Computed properties of CdCu4S4Se (R3m)

This crystal was derived from CdZn4S4Se (R3m; itself made from ZnS by substitution) by replacing Zn by Cu.

Method
Structure relaxed by r2SCAN in our DFT code. Relaxed separately: PBEsol (our DFT code) and the machine-learned potential PET-MAD-S 1.6.

Computing times, on virtual CPUs of a shared AMD EPYC server
Method | k-points | One run
r2SCAN (our DFT code) | 9×9×9 | 4.3 min on 1 CPU
PBEsol (our DFT code) | 9×9×9 | 2.1 min on 1 CPU
r2SCAN+rVV10 (VASP) | 9×9×9 | not given
HSE06 (VASP) | 5×5×5 | not given
PET-MAD-S 1.6 | n/a | under 1 s on 1 CPU
One run is the wall time to compute the 10-atom cell from scratch, at fixed geometry with those k-points, plus any analysis of its bands, orbitals and charges, which differs between methods.

The formation energy's elemental references include the S8 molecule. The density of states is a broadened average over interpolated bands, and can be 20% or more from the value at the Fermi level itself.

Structure
data_CdCu4S4Se
_symmetry_space_group_name_H-M 'R3m'
_symmetry_Int_Tables_number 160
_cell_length_a 3.721
_cell_length_b 3.721
_cell_length_c 47.743
_cell_angle_alpha 90
_cell_angle_beta 90
_cell_angle_gamma 120
loop_
_atom_site_label
_atom_site_fract_x
_atom_site_fract_y
_atom_site_fract_z
S1 0 0 0.0891
S2 0 0 0.4847
S3 0 0 0.2133
S4 0 0 0.9418
Cu1 0 0 0.7414
Cu2 0 0 0.1359
Cu3 0 0 0.532
Cu4 0 0 0.2605
Se1 0 0 0.6911
Cd1 0 0 0.9934

Properties
Property | r2SCAN | PBEsol | PET-MAD-S 1.6
Formation energy (eV/atom) | −0.312 | −0.229 | −0.318
Volume per atom (Å³) | 19.09 | 18.56 | 19.06
Bulk modulus (GPa) | n/a | n/a | 79
Density of states at E_F (states/eV per atom) | 0.78 | 0.75 | n/a
Highest phonon at Γ (cm⁻¹) | 316 | 321 | 319

It has no band gap in r2SCAN, and the states at the Fermi level are mainly S p and Cu d.

Stability
At 0 K, r2SCAN finds no imaginary vibration at the zone centre.